Crystal record: ScAuAl (P-62m)

ScAuAl was modelled from ScAuIn (P-62m) by replacing In by Al.

How was it computed?
The DFT code relaxed the cell in r2SCAN, with the DFT code's soft PAW datasets, plane waves to 500 eV, Gaussian smearing of 0.1 eV. A copy was also relaxed with the hybrid HSE06, PBEsol and the hybrid HSE12s.

Computing times, on virtual CPUs of a shared AMD EPYC server
Method | k-points | One run
r2SCAN | 5×5×9 | 48 s on 1 CPU
PBEsol | 5×5×9 | 22 s on 1 CPU
r2SCAN+SOC | 5×5×9 | 87 s on 1 CPU
HSE12s | 5×5×9 | 45 s on 6 CPUs
HSE06 | 5×5×9 | 70 s on 6 CPUs
One run is the wall time to compute the 9-atom cell from scratch, at fixed geometry with those k-points, plus any analysis of its bands, orbitals and charges, which differs between methods.

HSE06 tends to make a metal's bands too wide and its moments too large, so a GGA is often nearer to measurement. HSE12s tends to make a metal's bands too wide and its moments too large, so a GGA is often nearer to measurement. HSE12s is a refit of the screened hybrid HSE06, with more exact exchange of half the range. The density of states is a broadened average over interpolated bands, and can be 20% or more from the value at the Fermi level itself.

What does the calculation predict?
Formation energy (eV/atom): r2SCAN gives −0.838, HSE06 gives −0.838, PBEsol gives −0.806
Volume per atom (Å³): r2SCAN gives 18.38, HSE06 gives 18.39, PBEsol gives 18.04, HSE12s gives 18.42
Bulk modulus (GPa): PBEsol gives 117
Density of states at E_F (states/eV per atom): r2SCAN gives 0.31, HSE06 gives 0.20, PBEsol gives 0.31, HSE12s gives 0.23
Shear modulus (GPa): PBEsol gives 59
Debye temperature from elasticity (K): PBEsol gives 338

It has no band gap in r2SCAN, and the states at the Fermi level are mainly Sc d and Al p. It has none in HSE12s or HSE06 either. The machine-learned potential SevenNet-0 has no result, as it relaxes the crystal to another structure.

What has been measured?
A sample of this composition has been made, with a cell that fits P-62c (Radzieowski et al., 2016).

Where are the atoms?
Hexagonal, P-62m (No. 189), with a = 7.282 Å, c = 3.602 Å
Sc 3f (0, 0.4004, 0)
Al 3g (0, 0.7365, 1/2)
Au 1a (0, 0, 0), 2d (1/3, 2/3, 1/2)